HgZn4S3Se2 (Cm)

The starting structure is that of ZnS (F-43m), with 1/5 of the Zn replaced by Hg and 2/5 of the S replaced by Se in one ordered arrangement.

How was it computed?
We optimised the atoms and lattice with plane-wave PBEsol in VASP, keeping the symmetry. We then ran the hybrid HSE06@PBE (GPAW) on the result. For comparison we relaxed it with the machine-learned potential PET-MAD-S 1.6.

Computing times, on virtual CPUs of a shared Intel Xeon server
Method | k-points | One run
PBEsol (VASP) | 7×7×7 | not given
TPSS (VASP) | 7×7×7 | not given
HSE06@PBE (GPAW) | 4×4×4 | 6.7 min on 8 CPUs
PET-MAD-S 1.6 | n/a | under 1 s on 1 CPU
One run is the wall time to compute the 10-atom cell from scratch, at fixed geometry with those k-points, plus any analysis of its bands, orbitals and charges, which differs between methods.

The relaxed crystal lies within 0.1 Å of the higher symmetry R3m. In a test of crystals so near a higher symmetry, about one in twenty had stopped over 1 meV per atom short of its minimum. Spin-orbit coupling is left out of the properties listed below, though the crystal holds Hg. The formation energy's elemental references include the S8 molecule.

Where are the atoms?
data_HgZn4S3Se2
_symmetry_space_group_name_H-M 'Cm'
_symmetry_Int_Tables_number 8
_cell_length_a 6.782
_cell_length_b 3.915
_cell_length_c 16.425
_cell_angle_alpha 90
_cell_angle_beta 97.93
_cell_angle_gamma 90
loop_
_atom_site_label
_atom_site_fract_x
_atom_site_fract_y
_atom_site_fract_z
S1 0.9523 0 0.861
S2 0.1461 0 0.436
S3 0.3488 0 0.0476
Zn1 0.0008 0 0.0038
Zn2 0.6043 0 0.8178
Zn3 0.7986 0 0.3933
Zn4 0.3975 0 0.1897
Se1 0.5562 0 0.6683
Se2 0.7486 0 0.2432
Hg1 0.1966 0 0.5893

What does the calculation predict?
Property | Method and value
Band gap (eV) | PBEsol gives 0.18, HSE06@PBE gives 1.12
Formation energy (eV/atom) | PBEsol gives −0.606, PET-MAD-S 1.6 gives −0.782
Volume per atom (Å³) | PBEsol gives 21.60, PET-MAD-S 1.6 gives 22.01
Bulk modulus (GPa) | PET-MAD-S 1.6 gives 64

The PBEsol gap is so narrow that the bands may be crossed or inverted.

What is known of its stability?
At 0 K, local-orbital WC in the program SIESTA finds a vibration that is very soft or unstable.